Relaxed structures: Zr2Pd2AlSb

Films of Zr2Pd2AlSb with (110) faces were cut to different thicknesses. Each has the bulk's composition, and bare surfaces. Indices refer to the conventional cell of the ordered crystal (I-42d). The in-plane lattice was held at the bulk's, and all atoms relaxed.

Zr2Pd2AlSb (I-42d), relaxed in r2SCAN:
{"group": "I-42d", "cell": {"a": 6.278, "c": 12.566}, "sites": [["Al", "4a", 0, 0, 0], ["Pd", "8d", 0.2413, 0.75, 0.125], ["Sb", "4b", 0, 0, 0.5], ["Zr", "8c", 0, 0, 0.2456]]}

The (110) surface of Zr2Pd2AlSb (I-42d), 4.4 Å film, relaxed in PBEsol:
12
Lattice="7.6338 0 0 -2.5452 7.197 0 0 0 15.2734" pbc="T T F"
Sb 7.57 0.049 6.371
Pd 2.609 0.913 6.598
Zr 5.12 1.79 6.637
Pd 5.034 4.478 6.569
Al 2.624 3.543 6.674
Zr -0.057 5.42 6.784
Zr 1.215 1.822 8.489
Zr 3.847 5.389 8.636
Al 1.351 7.141 8.599
Pd 6.307 0.88 8.705
Pd 1.337 4.512 8.675
Sb 6.297 3.647 8.902

The (110) surface of Zr2Pd2AlSb (I-42d), 4.4 Å film, relaxed in r2SCAN:
12
Lattice="7.6933 -0.0026 0 -2.5676 7.2522 0 0 0 15.2734" pbc="T T F"
Sb 7.632 0.049 6.376
Pd 5.071 4.501 6.549
Pd 2.64 0.918 6.587
Al 2.612 3.584 6.631
Zr 5.145 1.791 6.669
Zr -0.027 5.464 6.786
Zr 1.257 1.838 8.487
Zr 3.861 5.417 8.605
Al 1.328 7.21 8.643
Pd 6.355 0.875 8.724
Pd 1.356 4.544 8.686
Sb 6.348 3.675 8.897

The (110) surface of Zr2Pd2AlSb (I-42d), 6.6 Å film, relaxed in PBEsol:
18
Lattice="7.6338 0 0 -2.5452 7.197 0 0 0 17.4769" pbc="T T F"
Sb 7.57 0.033 6.407
Zr 5.104 1.739 6.575
Pd 5.043 4.461 6.611
Pd 2.593 0.917 6.661
Al 2.722 3.461 6.718
Zr -0.081 5.486 6.655
Al 3.785 0.022 8.738
Zr 1.267 1.803 8.738
Sb 6.351 3.605 8.738
Pd 1.27 4.562 8.653
Zr 3.767 5.433 8.738
Pd 6.3 0.88 8.824
Pd 2.545 0.848 10.816
Zr 4.979 1.845 10.822
Al -2.357 7.075 10.759
Pd 5.109 4.554 10.866
Zr 0.061 5.403 10.902
Sb 2.492 3.648 11.069

The (110) surface of Zr2Pd2AlSb (I-42d), 6.6 Å film, relaxed in r2SCAN:
18
Lattice="7.6933 -0.0026 0 -2.5676 7.2522 0 0 0 17.4769" pbc="T T F"
Sb 7.625 0.031 6.387
Zr 5.14 1.749 6.564
Pd 5.077 4.486 6.613
Pd 2.622 0.924 6.661
Al 2.753 3.479 6.705
Zr -0.089 5.536 6.651
Pd 1.279 4.6 8.641
Al 3.815 0.021 8.738
Zr 1.273 1.819 8.738
Sb 6.406 3.626 8.738
Zr 3.784 5.48 8.738
Pd 6.345 0.882 8.836
Pd 2.566 0.845 10.816
Zr 5.007 1.86 10.826
Al -2.366 7.121 10.772
Pd 5.152 4.592 10.864
Zr 0.06 5.448 10.912
Sb 2.508 3.678 11.09

The (110) surface of Zr2Pd2AlSb (I-42d), 8.8 Å film, relaxed in PBEsol:
24
Lattice="7.6338 0 0 -2.5452 7.197 0 0 0 19.6805" pbc="T T F"
Sb 7.579 0.022 6.372
Zr 5.101 1.742 6.543
Pd 5.06 4.458 6.64
Pd 2.592 0.912 6.666
Zr -0.067 5.481 6.666
Al 2.734 3.46 6.764
Al 3.803 0.035 8.731
Zr 1.239 1.76 8.739
Pd 1.289 4.558 8.669
Zr 3.806 5.474 8.75
Pd 6.3 0.885 8.768
Sb -1.271 3.6 8.766
Al 7.619 0.035 10.949
Pd 2.483 0.885 10.913
Zr 5.056 1.76 10.941
Sb 2.546 3.6 10.914
Zr -0.011 5.474 10.931
Pd 5.106 4.558 11.012
Al -1.083 3.46 12.916
Pd 6.409 0.912 13.015
Pd 1.244 4.458 13.04
Zr 3.75 5.481 13.014
Zr 1.284 1.742 13.137
Sb 3.762 0.022 13.308

The (110) surface of Zr2Pd2AlSb (I-42d), 8.8 Å film, relaxed in r2SCAN:
24
Lattice="7.6933 -0.0026 0 -2.5676 7.2522 0 0 0 19.6805" pbc="T T F"
Sb 7.635 0.022 6.343
Zr 5.134 1.753 6.523
Pd 5.095 4.484 6.633
Pd 2.62 0.919 6.657
Al 2.76 3.479 6.742
Zr -0.073 5.53 6.651
Al 3.833 0.032 8.721
Zr 1.249 1.768 8.732
Pd 1.301 4.595 8.652
Zr 3.83 5.52 8.741
Pd 6.345 0.888 8.767
Sb -1.276 3.628 8.76
Pd 2.498 0.889 10.914
Zr 5.096 1.767 10.949
Sb 2.571 3.627 10.92
Zr -0.017 5.521 10.939
Al 7.68 0.031 10.96
Pd 5.148 4.594 11.028
Al -1.087 3.481 12.939
Pd 6.466 0.917 13.024
Pd 1.248 4.486 13.048
Zr 3.774 5.528 13.03
Zr 1.287 1.755 13.158
Sb 3.788 0.023 13.338

The (110) surface of Zr2Pd2AlSb (I-42d), 11.0 Å film, relaxed in PBEsol:
30
Lattice="7.6338 0 0 -2.5452 7.197 0 0 0 21.884" pbc="T T F"
Sb 7.583 0.021 6.379
Zr 5.102 1.732 6.533
Pd 5.065 4.458 6.626
Pd 2.599 0.896 6.677
Zr -0.049 5.474 6.657
Al 2.739 3.438 6.766
Al 3.805 0.025 8.75
Zr 1.245 1.754 8.748
Sb 6.354 3.593 8.744
Pd 1.272 4.549 8.675
Zr 3.788 5.463 8.731
Pd 6.301 0.885 8.768
Al 7.61 0.017 10.942
Pd 2.505 0.869 10.912
Zr 5.098 1.793 10.942
Sb 2.534 3.606 10.942
Zr -0.047 5.431 10.942
Pd 5.105 4.546 10.972
Sb 3.82 0.009 13.14
Pd 6.356 0.962 13.116
Al 6.334 3.602 13.134
Zr 3.85 5.438 13.136
Zr 1.201 1.804 13.153
Pd 1.224 4.481 13.209
Al 2.76 3.468 15.118
Pd 5.11 4.448 15.207
Zr -0.089 5.418 15.227
Pd 2.574 0.936 15.258
Zr 5.157 1.81 15.351
Sb 7.597 0.041 15.505

The (110) surface of Zr2Pd2AlSb (I-42d), 11.0 Å film, relaxed in r2SCAN:
30
Lattice="7.6933 -0.0026 0 -2.5676 7.2522 0 0 0 21.884" pbc="T T F"
Sb 7.639 0.02 6.343
Zr 5.131 1.74 6.503
Pd 5.097 4.483 6.61
Zr -0.054 5.524 6.638
Pd 2.626 0.902 6.659
Al 2.762 3.459 6.734
Al 3.835 0.023 8.734
Zr 1.256 1.762 8.732
Sb 6.407 3.616 8.727
Pd 1.284 4.586 8.654
Zr 3.811 5.508 8.713
Pd 6.345 0.887 8.759
Al 7.671 0.013 10.942
Pd 2.522 0.87 10.909
Zr 5.141 1.802 10.942
Sb 2.554 3.631 10.942
Zr -0.055 5.476 10.942
Pd 5.146 4.581 10.975
Pd 6.405 0.972 13.125
Al 6.383 3.626 13.15
Sb 3.853 0.004 13.157
Zr 1.204 1.82 13.171
Pd 1.23 4.51 13.23
Zr 3.883 5.478 13.152
Al 2.786 3.492 15.15
Pd 5.151 4.473 15.225
Zr -0.1 5.458 15.246
Pd 2.598 0.949 15.274
Zr 5.196 1.832 15.381
Sb 7.654 0.041 15.541
